Relaxed structures: Cu2InAlO4

One point defect at a time was put into Cu2InAlO4: O vacancy (next to 2 Al, 1 Cu and 1 In); Cu-on-In antisite. The perfect cell has 32 atoms. Its lattice was held, and the atoms relaxed.

Cu2InAlO4 (Pmma), relaxed in r2SCAN+D4:
{"group": "Pmma", "cell": {"a": 11.383, "b": 3.044, "c": 5.397}, "sites": [["Al", "2a", 0, 0, 0], ["Cu", "2e", 0.25, 0, 0.2911], ["Cu", "2f", 0.25, 0.5, 0.8613], ["In", "2d", 0, 0.5, 0.5], ["O", "4i", 0.0889, 0, 0.2964], ["O", "4j", 0.0878, 0.5, 0.8586]]}

A neutral O vacancy (next to 2 Al, 1 Cu and 1 In) in Cu2InAlO4 (Pmma), 32-atom cell, relaxed in r2SCAN:
31
Lattice="0 6.112 0 0 -3.056 -5.4154 -11.4011 0 0" pbc="T T T"
Al -0.013 -0.006 -5.347
Al -0.013 3.062 -5.347
O -4.763 1.528 -4.755
Cu -2.897 1.528 -4.69
Cu -2.915 -1.528 -4.569
O -0.998 -1.528 -4.598
O -1.031 1.528 -4.568
O -6.619 -0.078 -3.878
O -6.619 3.134 -3.878
Cu -8.49 -0.12 -3.807
Cu -8.49 3.176 -3.807
O -10.361 -0.012 -3.745
O -10.361 3.068 -3.745
In -4.983 -1.528 -3.157
In -5.762 1.528 -2.763
In -11.37 1.528 -2.651
In -0.044 4.584 -2.653
O -4.727 0.025 -1.603
O -4.727 3.031 -1.603
O -1.036 0.02 -1.541
Cu -2.882 0.11 -1.458
Cu -2.882 2.946 -1.458
O -1.036 3.036 -1.541
O -6.826 4.584 -0.874
Cu -8.638 4.584 -0.787
O -10.391 1.528 -0.711
Cu -8.539 1.528 -0.684
O -6.661 1.528 -0.744
O -10.463 4.584 -0.704
Al -5.891 3.212 -0.165
Al -5.891 5.956 -0.165

A neutral O vacancy (next to 2 Al, 1 Cu and 1 In) in Cu2InAlO4 (Pmma), 32-atom cell, relaxed in PBEsol:
31
Lattice="0 6.1159 0 0 -3.0579 -5.4219 -11.368 0 0" pbc="T T T"
Al -0.014 -0.005 -5.353
Al -0.014 3.063 -5.353
O -4.741 1.529 -4.756
Cu -2.887 1.529 -4.701
Cu -2.916 -1.529 -4.611
O -1.006 -1.529 -4.603
O -1.032 1.529 -4.574
O -6.607 -0.082 -3.876
O -6.607 3.14 -3.876
Cu -8.467 -0.123 -3.823
O -10.326 -0.014 -3.751
O -10.326 3.072 -3.751
Cu -8.467 3.181 -3.823
In -4.96 -1.529 -3.164
In -5.75 1.529 -2.767
In -11.333 1.529 -2.654
In -0.045 4.587 -2.656
O -4.706 0.026 -1.608
O -4.706 3.032 -1.608
O -1.039 0.021 -1.543
Cu -2.874 0.111 -1.455
Cu -2.874 2.947 -1.455
O -1.039 3.037 -1.543
O -6.805 4.587 -0.876
Cu -8.609 4.587 -0.765
O -10.359 1.529 -0.708
Cu -8.514 1.529 -0.672
O -6.645 1.529 -0.744
O -10.429 4.587 -0.703
Al -5.871 3.209 -0.159
Al -5.871 5.965 -0.159

A neutral O vacancy (next to 2 Al, 1 Cu and 1 In) in Cu2InAlO4 (Pmma), 32-atom cell, relaxed in r2SCAN+D4:
31
Lattice="0 6.0871 0 0 -3.0435 -5.3969 -11.3832 0 0" pbc="T T T"
Al -0.012 -0.005 -5.329
Al -0.012 3.049 -5.329
O -4.755 1.522 -4.735
Cu -2.893 1.522 -4.668
Cu -2.914 -1.522 -4.557
O -0.999 -1.522 -4.583
O -1.03 1.522 -4.552
O -6.611 -0.08 -3.861
O -6.611 3.124 -3.861
Cu -8.477 -0.12 -3.784
Cu -8.477 3.164 -3.784
O -10.342 -0.012 -3.733
O -10.342 3.056 -3.733
In -4.974 -1.522 -3.146
In -5.756 1.522 -2.752
In -11.351 1.522 -2.643
In -0.046 4.565 -2.645
O -4.717 0.026 -1.596
O -4.717 3.018 -1.596
O -1.037 0.02 -1.536
Cu -2.877 0.11 -1.458
Cu -2.877 2.934 -1.458
O -1.037 3.023 -1.536
O -6.813 4.565 -0.878
Cu -8.623 4.565 -0.796
O -10.374 1.522 -0.708
Cu -8.526 1.522 -0.687
O -6.652 1.522 -0.741
O -10.444 4.565 -0.704
Al -5.881 3.197 -0.163
Al -5.881 5.934 -0.163

A neutral Cu-on-In antisite in Cu2InAlO4 (Pmma), 32-atom cell, spin-polarized, relaxed in r2SCAN:
{"group": "C2/m", "cell": {"a": 10.831, "b": 6.112, "c": 11.401, "beta": 90.0}, "sites": [["Al", "4e", 0.25, 0.25, 0], ["Al", "4f", 0.25, 0.25, 0.5], ["Cu", "2b", 0, 0.5, 0], ["Cu", "4i", 0.1817, 0, 0.2497], ["Cu", "4i", 0.1877, 0.5, 0.2488], ["Cu", "8j", 0.1032, 0.2595, 0.7544], ["In", "2a", 0, 0, 0], ["In", "2c", 0, 0, 0.5], ["In", "2d", 0, 0.5, 0.5], ["O", "4i", 0.1787, 0, 0.0887], ["O", "4i", 0.1789, 0, 0.4125], ["O", "4i", 0.1795, 0.5, 0.412], ["O", "4i", 0.1856, 0.5, 0.0896], ["O", "8j", 0.0971, 0.2636, 0.9152], ["O", "8j", 0.1015, 0.2504, 0.5909]]}

A neutral Cu-on-In antisite in Cu2InAlO4 (Pmma), 32-atom cell, spin-polarized, relaxed in PBEsol:
{"group": "C2/m", "cell": {"a": 10.844, "b": 6.116, "c": 11.368, "beta": 90.0}, "sites": [["Al", "4e", 0.25, 0.25, 0], ["Al", "4f", 0.25, 0.25, 0.5], ["Cu", "2b", 0, 0.5, 0], ["Cu", "4i", 0.183, 0, 0.2497], ["Cu", "4i", 0.1876, 0.5, 0.2485], ["Cu", "8j", 0.1049, 0.2576, 0.7544], ["In", "2a", 0, 0, 0], ["In", "2c", 0, 0, 0.5], ["In", "2d", 0, 0.5, 0.5], ["O", "4i", 0.179, 0, 0.0888], ["O", "4i", 0.1791, 0, 0.4122], ["O", "4i", 0.1795, 0.5, 0.4114], ["O", "4i", 0.1841, 0.5, 0.0893], ["O", "8j", 0.0973, 0.2631, 0.9146], ["O", "8j", 0.1016, 0.2504, 0.5914]]}

A neutral Cu-on-In antisite in Cu2InAlO4 (Pmma), 32-atom cell, spin-polarized, relaxed in r2SCAN+D4:
{"group": "C2/m", "cell": {"a": 10.794, "b": 6.087, "c": 11.383, "beta": 90.0}, "sites": [["Al", "4e", 0.25, 0.25, 0], ["Al", "4f", 0.25, 0.25, 0.5], ["Cu", "2b", 0, 0.5, 0], ["Cu", "4i", 0.1812, 0, 0.2497], ["Cu", "4i", 0.1867, 0.5, 0.2487], ["Cu", "8j", 0.1025, 0.2593, 0.7544], ["In", "2a", 0, 0, 0], ["In", "2c", 0, 0, 0.5], ["In", "2d", 0, 0.5, 0.5], ["O", "4i", 0.1787, 0, 0.0887], ["O", "4i", 0.1789, 0, 0.4124], ["O", "4i", 0.1794, 0.5, 0.4119], ["O", "4i", 0.1851, 0.5, 0.0896], ["O", "8j", 0.097, 0.2636, 0.915], ["O", "8j", 0.1016, 0.2504, 0.5911]]}
